Computed properties of AlGaNP (Pmn21)

AlGaNP was built from Ga2NP (Pmn21; itself made from GaN by substitution) by replacing 50% of the Ga by Al in an ordered pattern.

We optimised the atoms and lattice with plane-wave PBEsol in VASP, keeping the symmetry. For comparison we relaxed it with the machine-learned potential MACE-MPA-0.

Computing times, on virtual CPUs of a shared server
Method | k-points | One run
PBEsol (VASP) | 7×4×4 | 93 s on 1 CPU
SCAN (VASP) | 7×4×4 | 4.9 min on 1 CPU
HSEsol (VASP) | 4×2×2 | 3.1 min on 2 CPUs
MACE-MPA-0 | n/a | under 1 s on 1 CPU
One run is the wall time to compute the 8-atom cell from scratch, at fixed geometry with those k-points, plus any analysis of its bands, orbitals and charges, which differs between methods.

The formation energy's elemental references include orthorhombic P. A review of the runs doubts the band gap from HSEsol (VASP), as the step to a band edge, which was taken from another method's bands, may not hold here.

data_AlGaNP
_symmetry_space_group_name_H-M 'Pmn21'
_symmetry_Int_Tables_number 31
_cell_length_a 3.472
_cell_length_b 6.169
_cell_length_c 5.657
_cell_angle_alpha 90
_cell_angle_beta 90
_cell_angle_gamma 90
loop_
_atom_site_label
_atom_site_fract_x
_atom_site_fract_y
_atom_site_fract_z
N1 0 0.573 0.6129
P1 0 0.8995 0.1307
Ga1 0 0.5523 0.9682
Al1 0 0.8722 0.5381

Al has 1 N at 1.89 and 3 P at 2.30 to 2.31 Å; Ga has 3 N at 2.01 to 2.07 and 1 P at 2.33 Å.

Property | PBEsol | MACE-MPA-0
Formation energy (eV/atom) | −0.474 | −0.489
Volume per atom (Å³) | 15.15 | 15.59
Bulk modulus (GPa) | 114 | 87

It has no band gap in PBEsol.

At 0 K, PBEsol finds no imaginary vibration at the zone centre. Its PBEsol energy of mixing from Ga2NP and Al2NP in the Pmn21 structure is +70 meV/atom.